Tetragonal BaSnO2 from first principles

BaSnO2 was built from PbSnO2 (P4/nmm; itself made from SnO by substitution) by replacing Pb by Ba.

Method
rev-vdW-DF2: plane-wave DFT (VASP), gave the structure
G0W0@PBE: many-body GW (VASP), at the rev-vdW-DF2 geometry
HSE06@PBE: hybrid DFT (GPAW), at the rev-vdW-DF2 geometry

Computing times, on virtual CPUs of a shared server
Method | k-points | One run
rev-vdW-DF2 (VASP) | 6×6×3 | not given
HSE06@PBE (GPAW) | 4×4×2 | 3.2 min on 4 CPUs
G0W0@PBE (VASP) | 3×3×1 | not given
One run is the wall time to compute the 8-atom cell from scratch, at fixed geometry with those k-points, plus any analysis of its bands, orbitals and charges, which differs between methods.

The cell's proportions changed by 32% as it relaxed. A machine-learned potential finds that this structure, once disturbed, distorts and gains at least 332 meV per atom. The G0W0@PBE k-mesh misses a band edge, which was reached by a step of 0.18 eV along the rev-vdW-DF2 bands.

Structure
Tetragonal, P4/nmm (No. 129, origin choice 1), with a = 4.369 Å, c = 8.277 Å
O 4f (0, 0, 0.252)
Sn 2c (1/2, 0, 0.135)
Ba 2c (0, 1/2, 0.388)

Ba has 4 O at 2.46 Å; Sn has 4 O at 2.39 Å.

Properties
Property | Method and value
Band gap (eV) | rev-vdW-DF2 gives 1.69, G0W0@PBE gives 2.31, HSE06@PBE gives 2.51
Formation energy (eV/atom) | rev-vdW-DF2 gives −1.893
Volume per atom (Å³) | rev-vdW-DF2 gives 19.75
Harmonic-mean electron mass (m_e) | rev-vdW-DF2 gives 0.869
Harmonic-mean hole mass (m_e) | rev-vdW-DF2 gives 1.76
Highest TO phonon at Γ (cm⁻¹) | rev-vdW-DF2 gives 398

In rev-vdW-DF2 the gap is indirect; the valence edge is mainly O p; the conduction edge is mainly Sn p.

Stability
At 0 K, rev-vdW-DF2 finds it unstable, with imaginary vibration at the zone centre (down to 150i cm⁻¹).